Hg4SSe2Te (Pmm2)

Hg4SSe2Te was modelled from Cd4SSe2Te (Pmm2; itself made from CdSe by substitution) by replacing Cd by Hg.

r2SCAN: meta-GGA DFT (our DFT code), gave the structure
PBEsol: plane-wave DFT (our DFT code), relaxed for itself

Computing times, on virtual CPUs of a shared AMD EPYC server
Method | k-points | One run
r2SCAN (our DFT code) | 6×6×2 | 67 s on 1 CPU
PBEsol (our DFT code) | 6×6×2 | 52 s on 1 CPU
mBEEF (VASP) | 6×6×2 | not given
r2SCAN0 (our DFT code) | 3×3×1 | 57 s on 1 CPU
One run is the wall time to compute the 8-atom cell from scratch, at fixed geometry with those k-points, plus any analysis of its bands, orbitals and charges, which differs between methods.

The formation energy's elemental references include the S8 molecule. For the thermal conductivity, force constants were fitted to randomly displaced supercells, with k-meshes of their own, for the phonons' Boltzmann equation with three-phonon, four-phonon and isotope scattering. The crystal is perfect, ordered and at its 0 K volume, and conduction and scattering by electrons are left out. With PBEsol, half of about 90 measured crystals came within a fifth and nine in ten within a factor of 1.7, not counting the softest and most anharmonic, for which no value is given. Heat that tunnels between modes is added, by Wigner's formula. Where a gap was too narrow for Born charges, long-range dipole forces are left out, which in tests changed a value by up to about 10%. Where vibrations are sensitive to thermal motion, as here, PBEsol has typically come out a sixth too low. A random alloy can conduct several times less than an ordered one, and tens of times less if its masses differ widely.

The crystal is orthorhombic (Pmm2). Its primitive cell in POSCAR format:
Hg4SSe2Te
1.0
4.4099 0 0
0 4.4096 0
0 0 12.365
S Se Hg Te
1 2 4 1
Direct
0 0.5 0.8654
0 0.5 0.3843
0.5 0 0.6312
0 0 0.9779
0.5 0.5 0.2598
0 0 0.5083
0.5 0.5 0.7542
0.5 0 0.1189

Property | r2SCAN | PBEsol
Formation energy (eV/atom) | −0.219 | −0.176
Volume per atom (Å³) | 30.06 | 29.28
Mean lattice thermal conductivity at 300 K (W/(m K)) | n/a | 0.57

It has no band gap in r2SCAN. r2SCAN0 typically makes a semiconductor's gap 0.7 eV too wide. The hybrid r2SCAN0 in our DFT code disagrees on the band gap, giving 0.64 eV. mBJ in the program VASP has no result, as it failed a test of convergence.

At 0 K, r2SCAN finds no imaginary vibration at the zone centre, though the machine-learned potential PET-OMAD-S finds a vibration that is very soft or unstable.